Relaxed structures: CdHg4SeTe4

Biaxial strain was applied to CdHg4SeTe4 in the (11-20) plane. Positive strain is tensile. Indices refer to the conventional cell of the ordered crystal (R3m). The atoms and the rest of the lattice relaxed, so that the only stress is the imposed one.

CdHg4SeTe4 (R3m), relaxed in r2SCAN (our DFT code):
{"group": "R3m", "cell": {"a": 4.597, "c": 56.086}, "sites": [["Cd", "3a", 0, 0, 0.5971], ["Hg", "3a", 0, 0, 0.2032], ["Hg", "3a", 0, 0, 0.3998], ["Hg", "3a", 0, 0, 0.8015], ["Hg", "3a", 0, 0, 0.9982], ["Se", "3a", 0, 0, 0.5498], ["Te", "3a", 0, 0, 0.1524], ["Te", "3a", 0, 0, 0.3493], ["Te", "3a", 0, 0, 0.7509], ["Te", "3a", 0, 0, 0.9477]]}

CdHg4SeTe4 (R3m), relaxed in PBEsol (our DFT code):
{"group": "R3m", "cell": {"a": 4.553, "c": 55.556}, "sites": [["Cd", "3a", 0, 0, 0.5971], ["Hg", "3a", 0, 0, 0.2033], ["Hg", "3a", 0, 0, 0.3998], ["Hg", "3a", 0, 0, 0.8015], ["Hg", "3a", 0, 0, 0.9982], ["Se", "3a", 0, 0, 0.5497], ["Te", "3a", 0, 0, 0.1524], ["Te", "3a", 0, 0, 0.3493], ["Te", "3a", 0, 0, 0.7509], ["Te", "3a", 0, 0, 0.9477]]}

CdHg4SeTe4 (R3m), relaxed in SOGGA11 (VASP):
{"group": "R3m", "cell": {"a": 4.736, "c": 57.9}, "sites": [["Cd", "3a", 0, 0, 0.4027], ["Hg", "3a", 0, 0, 0.0013], ["Hg", "3a", 0, 0, 0.1989], ["Hg", "3a", 0, 0, 0.6001], ["Hg", "3a", 0, 0, 0.7976], ["Se", "3a", 0, 0, 0.4499], ["Te", "3a", 0, 0, 0.0517], ["Te", "3a", 0, 0, 0.2492], ["Te", "3a", 0, 0, 0.6504], ["Te", "3a", 0, 0, 0.8482]]}

CdHg4SeTe4 (R3m), relaxed in r2SCAN+D3(BJ) (our DFT code):
{"group": "R3m", "cell": {"a": 4.569, "c": 55.742}, "sites": [["Cd", "3a", 0, 0, 0.4029], ["Hg", "3a", 0, 0, 0.0018], ["Hg", "3a", 0, 0, 0.1985], ["Hg", "3a", 0, 0, 0.6002], ["Hg", "3a", 0, 0, 0.7967], ["Se", "3a", 0, 0, 0.4503], ["Te", "3a", 0, 0, 0.0523], ["Te", "3a", 0, 0, 0.2491], ["Te", "3a", 0, 0, 0.6507], ["Te", "3a", 0, 0, 0.8476]]}

CdHg4SeTe4 (R3m), relaxed in HSE12s (our DFT code):
{"group": "R3m", "cell": {"a": 4.586, "c": 56.072}, "sites": [["Cd", "3a", 0, 0, 0.4028], ["Hg", "3a", 0, 0, 0.0016], ["Hg", "3a", 0, 0, 0.1986], ["Hg", "3a", 0, 0, 0.6001], ["Hg", "3a", 0, 0, 0.7972], ["Se", "3a", 0, 0, 0.4503], ["Te", "3a", 0, 0, 0.052], ["Te", "3a", 0, 0, 0.2491], ["Te", "3a", 0, 0, 0.6505], ["Te", "3a", 0, 0, 0.8478]]}

CdHg4SeTe4 (R3m), relaxed in HSE06 (our DFT code):
{"group": "R3m", "cell": {"a": 4.59, "c": 56.103}, "sites": [["Cd", "3a", 0, 0, 0.5972], ["Hg", "3a", 0, 0, 0.2028], ["Hg", "3a", 0, 0, 0.3999], ["Hg", "3a", 0, 0, 0.8014], ["Hg", "3a", 0, 0, 0.9984], ["Se", "3a", 0, 0, 0.5498], ["Te", "3a", 0, 0, 0.1522], ["Te", "3a", 0, 0, 0.3495], ["Te", "3a", 0, 0, 0.7509], ["Te", "3a", 0, 0, 0.948]]}

CdHg4SeTe4 (R3m), relaxed in LDA (SIESTA):
{"group": "R3m", "cell": {"a": 4.519, "c": 55.072}, "sites": [["Cd", "3a", 0, 0, 0.4032], ["Hg", "3a", 0, 0, 0.0019], ["Hg", "3a", 0, 0, 0.1983], ["Hg", "3a", 0, 0, 0.6001], ["Hg", "3a", 0, 0, 0.7962], ["Se", "3a", 0, 0, 0.4506], ["Te", "3a", 0, 0, 0.0525], ["Te", "3a", 0, 0, 0.249], ["Te", "3a", 0, 0, 0.6507], ["Te", "3a", 0, 0, 0.8474]]}

CdHg4SeTe4 (R3m), +1.5% biaxial strain in the (11-20) plane, relaxed in r2SCAN (our DFT code):
{"group": "Cm", "cell": {"a": 8.082, "b": 4.533, "c": 19.165, "beta": 98.08}, "sites": [["Cd", "2a", 0.4016, 0, 0.209], ["Hg", "2a", 0.098, 0.5, 0.8011], ["Hg", "2a", 0.1958, 0, 0.5963], ["Hg", "2a", 0.297, 0.5, 0.3913], ["Hg", "2a", 0.4992, 0.5, 0.0058], ["Se", "2a", 0.4524, 0, 0.3498], ["Te", "2a", 0.0544, 0, 0.1561], ["Te", "2a", 0.1521, 0.5, 0.9514], ["Te", "2a", 0.2507, 0, 0.7468], ["Te", "2a", 0.3488, 0.5, 0.5425]]}

CdHg4SeTe4 (R3m), +1.5% biaxial strain in the (11-20) plane, relaxed in PBEsol (our DFT code):
{"group": "Cm", "cell": {"a": 8.005, "b": 4.487, "c": 18.985, "beta": 98.08}, "sites": [["Cd", "2a", 0.4013, 0, 0.2091], ["Hg", "2a", 0.0981, 0.5, 0.8011], ["Hg", "2a", 0.1962, 0, 0.5963], ["Hg", "2a", 0.2963, 0.5, 0.391], ["Hg", "2a", 0.4992, 0.5, 0.0058], ["Se", "2a", 0.4524, 0, 0.3501], ["Te", "2a", 0.0542, 0, 0.156], ["Te", "2a", 0.1522, 0.5, 0.9513], ["Te", "2a", 0.251, 0, 0.7468], ["Te", "2a", 0.3492, 0.5, 0.5425]]}

CdHg4SeTe4 (R3m), +1.5% biaxial strain in the (11-20) plane, relaxed in SOGGA11 (VASP):
{"group": "Cm", "cell": {"a": 8.326, "b": 4.685, "c": 19.785, "beta": 98.06}, "sites": [["Cd", "2a", 0.3976, 0, 0.2082], ["Hg", "2a", 0.0985, 0.5, 0.8008], ["Hg", "2a", 0.1981, 0, 0.5972], ["Hg", "2a", 0.3072, 0.5, 0.3934], ["Hg", "2a", 0.4984, 0.5, 0.0044], ["Se", "2a", 0.4513, 0, 0.3489], ["Te", "2a", 0.0493, 0, 0.1546], ["Te", "2a", 0.1498, 0.5, 0.9509], ["Te", "2a", 0.2499, 0, 0.7474], ["Te", "2a", 0.3499, 0.5, 0.5442]]}

CdHg4SeTe4 (R3m), +1.5% biaxial strain in the (11-20) plane, relaxed in HSE12s (our DFT code):
{"group": "Cm", "cell": {"a": 8.063, "b": 4.529, "c": 19.16, "beta": 98.06}, "sites": [["Cd", "2a", 0.4014, 0, 0.2088], ["Hg", "2a", 0.0978, 0.5, 0.8009], ["Hg", "2a", 0.196, 0, 0.5966], ["Hg", "2a", 0.2987, 0.5, 0.3924], ["Hg", "2a", 0.4992, 0.5, 0.005], ["Se", "2a", 0.4526, 0, 0.35], ["Te", "2a", 0.0536, 0, 0.1552], ["Te", "2a", 0.1516, 0.5, 0.951], ["Te", "2a", 0.2503, 0, 0.747], ["Te", "2a", 0.3487, 0.5, 0.5431]]}

CdHg4SeTe4 (R3m), +1.5% biaxial strain in the (11-20) plane, relaxed in HSE06 (our DFT code):
{"group": "Cm", "cell": {"a": 8.069, "b": 4.533, "c": 19.171, "beta": 98.07}, "sites": [["Cd", "2a", 0.4013, 0, 0.2087], ["Hg", "2a", 0.0979, 0.5, 0.8009], ["Hg", "2a", 0.196, 0, 0.5967], ["Hg", "2a", 0.2988, 0.5, 0.3924], ["Hg", "2a", 0.4991, 0.5, 0.005], ["Se", "2a", 0.4526, 0, 0.3499], ["Te", "2a", 0.0536, 0, 0.1552], ["Te", "2a", 0.1516, 0.5, 0.9511], ["Te", "2a", 0.2503, 0, 0.747], ["Te", "2a", 0.3487, 0.5, 0.5432]]}

CdHg4SeTe4 (R3m), +1.5% biaxial strain in the (11-20) plane, relaxed in LDA (SIESTA):
{"group": "Cm", "cell": {"a": 7.946, "b": 4.446, "c": 18.825, "beta": 98.09}, "sites": [["Cd", "2a", 0.4017, 0, 0.21], ["Hg", "2a", 0.0974, 0.5, 0.8009], ["Hg", "2a", 0.1957, 0, 0.5959], ["Hg", "2a", 0.2961, 0.5, 0.39], ["Hg", "2a", 0.4986, 0.5, 0.0062], ["Se", "2a", 0.4539, 0, 0.351], ["Te", "2a", 0.0548, 0, 0.1564], ["Te", "2a", 0.1519, 0.5, 0.9513], ["Te", "2a", 0.2507, 0, 0.7465], ["Te", "2a", 0.3491, 0.5, 0.5419]]}

CdHg4SeTe4 (R3m), +3% biaxial strain in the (11-20) plane, relaxed in r2SCAN (our DFT code):
{"group": "Cm", "cell": {"a": 8.202, "b": 4.477, "c": 19.449, "beta": 98.08}, "sites": [["Cd", "2a", 0.4002, 0, 0.2093], ["Hg", "2a", 0.0961, 0.5, 0.8016], ["Hg", "2a", 0.1934, 0, 0.5969], ["Hg", "2a", 0.2985, 0.5, 0.3921], ["Hg", "2a", 0.4971, 0.5, 0.0062], ["Se", "2a", 0.4543, 0, 0.349], ["Te", "2a", 0.0557, 0, 0.1554], ["Te", "2a", 0.1531, 0.5, 0.9509], ["Te", "2a", 0.2518, 0, 0.7464], ["Te", "2a", 0.3496, 0.5, 0.5423]]}

CdHg4SeTe4 (R3m), +3% biaxial strain in the (11-20) plane, relaxed in PBEsol (our DFT code):
{"group": "Cm", "cell": {"a": 8.123, "b": 4.429, "c": 19.265, "beta": 98.08}, "sites": [["Cd", "2a", 0.4003, 0, 0.2095], ["Hg", "2a", 0.096, 0.5, 0.8016], ["Hg", "2a", 0.1937, 0, 0.5968], ["Hg", "2a", 0.2967, 0.5, 0.3916], ["Hg", "2a", 0.497, 0.5, 0.0062], ["Se", "2a", 0.4545, 0, 0.3495], ["Te", "2a", 0.056, 0, 0.1553], ["Te", "2a", 0.1534, 0.5, 0.9508], ["Te", "2a", 0.2522, 0, 0.7464], ["Te", "2a", 0.3502, 0.5, 0.5423]]}

CdHg4SeTe4 (R3m), +3% biaxial strain in the (11-20) plane, relaxed in SOGGA11 (VASP):
{"group": "Cm", "cell": {"a": 8.449, "b": 4.651, "c": 20.077, "beta": 98.06}, "sites": [["Cd", "2a", 0.3562, 0, 0.2046], ["Hg", "2a", 0.1017, 0.5, 0.8018], ["Hg", "2a", 0.2255, 0, 0.6004], ["Hg", "2a", 0.3746, 0.5, 0.4004], ["Hg", "2a", 0.4784, 0.5, 0.0033], ["Se", "2a", 0.4256, 0, 0.3427], ["Te", "2a", 0.0128, 0, 0.1515], ["Te", "2a", 0.1352, 0.5, 0.9499], ["Te", "2a", 0.2584, 0, 0.7484], ["Te", "2a", 0.3815, 0.5, 0.5469]]}

CdHg4SeTe4 (R3m), +3% biaxial strain in the (11-20) plane, relaxed in HSE12s (our DFT code):
{"group": "Cm", "cell": {"a": 8.182, "b": 4.481, "c": 19.443, "beta": 98.06}, "sites": [["Cd", "2a", 0.3986, 0, 0.2087], ["Hg", "2a", 0.0962, 0.5, 0.8013], ["Hg", "2a", 0.1944, 0, 0.5974], ["Hg", "2a", 0.3038, 0.5, 0.3936], ["Hg", "2a", 0.497, 0.5, 0.0051], ["Se", "2a", 0.4542, 0, 0.349], ["Te", "2a", 0.0533, 0, 0.1545], ["Te", "2a", 0.1519, 0.5, 0.9506], ["Te", "2a", 0.251, 0, 0.7467], ["Te", "2a", 0.3496, 0.5, 0.5431]]}

CdHg4SeTe4 (R3m), +3% biaxial strain in the (11-20) plane, relaxed in HSE06 (our DFT code):
{"group": "Cm", "cell": {"a": 8.188, "b": 4.485, "c": 19.454, "beta": 98.07}, "sites": [["Cd", "2a", 0.3983, 0, 0.2086], ["Hg", "2a", 0.0963, 0.5, 0.8013], ["Hg", "2a", 0.1943, 0, 0.5974], ["Hg", "2a", 0.3044, 0.5, 0.3936], ["Hg", "2a", 0.497, 0.5, 0.0051], ["Se", "2a", 0.4543, 0, 0.3489], ["Te", "2a", 0.053, 0, 0.1545], ["Te", "2a", 0.1518, 0.5, 0.9506], ["Te", "2a", 0.251, 0, 0.7468], ["Te", "2a", 0.3496, 0.5, 0.5431]]}

CdHg4SeTe4 (R3m), +3% biaxial strain in the (11-20) plane, relaxed in LDA (SIESTA):
{"group": "Cm", "cell": {"a": 8.063, "b": 4.377, "c": 19.103, "beta": 98.09}, "sites": [["Cd", "2a", 0.4007, 0, 0.2105], ["Hg", "2a", 0.0947, 0.5, 0.8015], ["Hg", "2a", 0.1938, 0, 0.5966], ["Hg", "2a", 0.296, 0.5, 0.3907], ["Hg", "2a", 0.4953, 0.5, 0.0066], ["Se", "2a", 0.4568, 0, 0.3503], ["Te", "2a", 0.0568, 0, 0.1555], ["Te", "2a", 0.1527, 0.5, 0.9506], ["Te", "2a", 0.2521, 0, 0.746], ["Te", "2a", 0.3512, 0.5, 0.5417]]}

CdHg4SeTe4 (R3m), +4.5% biaxial strain in the (11-20) plane, relaxed in r2SCAN (our DFT code):
{"group": "Cm", "cell": {"a": 8.321, "b": 4.426, "c": 19.732, "beta": 98.08}, "sites": [["Cd", "2a", 0.3982, 0, 0.2095], ["Hg", "2a", 0.094, 0.5, 0.8021], ["Hg", "2a", 0.1912, 0, 0.5974], ["Hg", "2a", 0.3032, 0.5, 0.3927], ["Hg", "2a", 0.4948, 0.5, 0.0066], ["Se", "2a", 0.4565, 0, 0.3482], ["Te", "2a", 0.0559, 0, 0.1548], ["Te", "2a", 0.1535, 0.5, 0.9505], ["Te", "2a", 0.2524, 0, 0.7461], ["Te", "2a", 0.3504, 0.5, 0.5421]]}

CdHg4SeTe4 (R3m), +4.5% biaxial strain in the (11-20) plane, relaxed in PBEsol (our DFT code):
{"group": "Cm", "cell": {"a": 8.241, "b": 4.378, "c": 19.546, "beta": 98.08}, "sites": [["Cd", "2a", 0.3987, 0, 0.2097], ["Hg", "2a", 0.0944, 0.5, 0.8021], ["Hg", "2a", 0.1922, 0, 0.5974], ["Hg", "2a", 0.2983, 0.5, 0.3923], ["Hg", "2a", 0.495, 0.5, 0.0065], ["Se", "2a", 0.4561, 0, 0.3487], ["Te", "2a", 0.0566, 0, 0.1547], ["Te", "2a", 0.154, 0.5, 0.9504], ["Te", "2a", 0.2532, 0, 0.7461], ["Te", "2a", 0.3515, 0.5, 0.5421]]}

CdHg4SeTe4 (R3m), +4.5% biaxial strain in the (11-20) plane, relaxed in SOGGA11 (VASP):
{"group": "Cm", "cell": {"a": 8.572, "b": 4.617, "c": 20.37, "beta": 98.06}, "sites": [["Cd", "2a", 0.3509, 0, 0.2039], ["Hg", "2a", 0.1034, 0.5, 0.8022], ["Hg", "2a", 0.2316, 0, 0.6012], ["Hg", "2a", 0.3774, 0.5, 0.4016], ["Hg", "2a", 0.4765, 0.5, 0.0032], ["Se", "2a", 0.4133, 0, 0.3414], ["Te", "2a", 0.0095, 0, 0.1508], ["Te", "2a", 0.1355, 0.5, 0.9497], ["Te", "2a", 0.2624, 0, 0.7486], ["Te", "2a", 0.3894, 0.5, 0.5474]]}

CdHg4SeTe4 (R3m), +4.5% biaxial strain in the (11-20) plane, relaxed in r2SCAN+D3(BJ) (our DFT code):
{"group": "Cm", "cell": {"a": 8.269, "b": 4.389, "c": 19.613, "beta": 98.08}, "sites": [["Cd", "2a", 0.3991, 0, 0.2098], ["Hg", "2a", 0.0938, 0.5, 0.8022], ["Hg", "2a", 0.1911, 0, 0.5975], ["Hg", "2a", 0.2989, 0.5, 0.3925], ["Hg", "2a", 0.4945, 0.5, 0.0068], ["Se", "2a", 0.4567, 0, 0.3484], ["Te", "2a", 0.0575, 0, 0.1548], ["Te", "2a", 0.1542, 0.5, 0.9503], ["Te", "2a", 0.2532, 0, 0.7459], ["Te", "2a", 0.351, 0.5, 0.5418]]}

CdHg4SeTe4 (R3m), +4.5% biaxial strain in the (11-20) plane, relaxed in HSE12s (our DFT code):
{"group": "Cm", "cell": {"a": 8.301, "b": 4.441, "c": 19.726, "beta": 98.06}, "sites": [["Cd", "2a", 0.3889, 0, 0.2082], ["Hg", "2a", 0.094, 0.5, 0.8017], ["Hg", "2a", 0.1953, 0, 0.5983], ["Hg", "2a", 0.3269, 0.5, 0.3958], ["Hg", "2a", 0.4912, 0.5, 0.0051], ["Se", "2a", 0.4548, 0, 0.3473], ["Te", "2a", 0.046, 0, 0.1535], ["Te", "2a", 0.1484, 0.5, 0.9501], ["Te", "2a", 0.2512, 0, 0.7466], ["Te", "2a", 0.3533, 0.5, 0.5434]]}

CdHg4SeTe4 (R3m), +4.5% biaxial strain in the (11-20) plane, relaxed in HSE06 (our DFT code):
{"group": "Cm", "cell": {"a": 8.307, "b": 4.444, "c": 19.738, "beta": 98.07}, "sites": [["Cd", "2a", 0.3862, 0, 0.2079], ["Hg", "2a", 0.0939, 0.5, 0.8018], ["Hg", "2a", 0.1962, 0, 0.5985], ["Hg", "2a", 0.3326, 0.5, 0.3962], ["Hg", "2a", 0.4897, 0.5, 0.005], ["Se", "2a", 0.4551, 0, 0.3469], ["Te", "2a", 0.0436, 0, 0.1533], ["Te", "2a", 0.1472, 0.5, 0.95], ["Te", "2a", 0.2512, 0, 0.7467], ["Te", "2a", 0.3544, 0.5, 0.5436]]}

CdHg4SeTe4 (R3m), +4.5% biaxial strain in the (11-20) plane, relaxed in LDA (SIESTA):
{"group": "Cm", "cell": {"a": 8.18, "b": 4.312, "c": 19.381, "beta": 98.09}, "sites": [["Cd", "2a", 0.3997, 0, 0.2109], ["Hg", "2a", 0.0927, 0.5, 0.802], ["Hg", "2a", 0.1919, 0, 0.5973], ["Hg", "2a", 0.2958, 0.5, 0.3916], ["Hg", "2a", 0.4926, 0.5, 0.0069], ["Se", "2a", 0.459, 0, 0.3496], ["Te", "2a", 0.0584, 0, 0.1546], ["Te", "2a", 0.1535, 0.5, 0.95], ["Te", "2a", 0.2535, 0, 0.7456], ["Te", "2a", 0.3529, 0.5, 0.5415]]}

CdHg4SeTe4 (R3m), +4.5% biaxial strain in the (11-20) plane, other dimensions held, relaxed in r2SCAN (our DFT code):
{"group": "Cm", "cell": {"a": 8.321, "b": 4.597, "c": 19.732, "beta": 98.08}, "sites": [["Cd", "2a", 0.3955, 0, 0.2086], ["Hg", "2a", 0.0965, 0.5, 0.8013], ["Hg", "2a", 0.1949, 0, 0.5968], ["Hg", "2a", 0.3161, 0.5, 0.393], ["Hg", "2a", 0.4964, 0.5, 0.0056], ["Se", "2a", 0.4534, 0, 0.3481], ["Te", "2a", 0.0492, 0, 0.1555], ["Te", "2a", 0.1496, 0.5, 0.9512], ["Te", "2a", 0.2496, 0, 0.747], ["Te", "2a", 0.3489, 0.5, 0.543]]}

CdHg4SeTe4 (R3m), +4.5% biaxial strain in the (11-20) plane, other dimensions held, relaxed in PBEsol (our DFT code):
{"group": "Cm", "cell": {"a": 8.241, "b": 4.553, "c": 19.546, "beta": 98.08}, "sites": [["Cd", "2a", 0.3995, 0, 0.2088], ["Hg", "2a", 0.0976, 0.5, 0.8012], ["Hg", "2a", 0.1957, 0, 0.5966], ["Hg", "2a", 0.301, 0.5, 0.392], ["Hg", "2a", 0.4983, 0.5, 0.0056], ["Se", "2a", 0.4523, 0, 0.3489], ["Te", "2a", 0.053, 0, 0.1555], ["Te", "2a", 0.152, 0.5, 0.9512], ["Te", "2a", 0.2511, 0, 0.747], ["Te", "2a", 0.3495, 0.5, 0.5431]]}

CdHg4SeTe4 (R3m), +4.5% biaxial strain in the (11-20) plane, other dimensions held, relaxed in SOGGA11 (VASP):
{"group": "Cm", "cell": {"a": 8.572, "b": 4.736, "c": 20.37, "beta": 98.06}, "sites": [["Cd", "2a", 0.3545, 0, 0.204], ["Hg", "2a", 0.1039, 0.5, 0.8017], ["Hg", "2a", 0.2318, 0, 0.6004], ["Hg", "2a", 0.3773, 0.5, 0.4005], ["Hg", "2a", 0.478, 0.5, 0.0031], ["Se", "2a", 0.4105, 0, 0.3422], ["Te", "2a", 0.0106, 0, 0.1517], ["Te", "2a", 0.1349, 0.5, 0.9502], ["Te", "2a", 0.261, 0, 0.7488], ["Te", "2a", 0.3876, 0.5, 0.5474]]}

CdHg4SeTe4 (R3m), +4.5% biaxial strain in the (11-20) plane, other dimensions held, relaxed in HSE12s (our DFT code):
{"group": "Cm", "cell": {"a": 8.301, "b": 4.586, "c": 19.726, "beta": 98.06}, "sites": [["Cd", "2a", 0.3896, 0, 0.2078], ["Hg", "2a", 0.0958, 0.5, 0.8011], ["Hg", "2a", 0.1984, 0, 0.5974], ["Hg", "2a", 0.3302, 0.5, 0.395], ["Hg", "2a", 0.4928, 0.5, 0.0047], ["Se", "2a", 0.4509, 0, 0.3478], ["Te", "2a", 0.0434, 0, 0.1542], ["Te", "2a", 0.1465, 0.5, 0.9507], ["Te", "2a", 0.2496, 0, 0.7473], ["Te", "2a", 0.3528, 0.5, 0.544]]}

CdHg4SeTe4 (R3m), +4.5% biaxial strain in the (11-20) plane, other dimensions held, relaxed in HSE06 (our DFT code):
{"group": "Cm", "cell": {"a": 8.307, "b": 4.59, "c": 19.738, "beta": 98.07}, "sites": [["Cd", "2a", 0.386, 0, 0.2074], ["Hg", "2a", 0.096, 0.5, 0.8012], ["Hg", "2a", 0.2004, 0, 0.5977], ["Hg", "2a", 0.3368, 0.5, 0.3956], ["Hg", "2a", 0.4908, 0.5, 0.0046], ["Se", "2a", 0.4502, 0, 0.3473], ["Te", "2a", 0.0401, 0, 0.154], ["Te", "2a", 0.1448, 0.5, 0.9507], ["Te", "2a", 0.25, 0, 0.7474], ["Te", "2a", 0.3548, 0.5, 0.5442]]}

CdHg4SeTe4 (R3m), +4.5% biaxial strain in the (11-20) plane, other dimensions held, relaxed in LDA (SIESTA):
{"group": "Cm", "cell": {"a": 8.18, "b": 4.52, "c": 19.381, "beta": 98.09}, "sites": [["Cd", "2a", 0.4009, 0, 0.2099], ["Hg", "2a", 0.0968, 0.5, 0.8008], ["Hg", "2a", 0.1961, 0, 0.5964], ["Hg", "2a", 0.2979, 0.5, 0.3913], ["Hg", "2a", 0.4973, 0.5, 0.0054], ["Se", "2a", 0.454, 0, 0.3503], ["Te", "2a", 0.054, 0, 0.1554], ["Te", "2a", 0.1515, 0.5, 0.9509], ["Te", "2a", 0.251, 0, 0.7468], ["Te", "2a", 0.3504, 0.5, 0.5429]]}
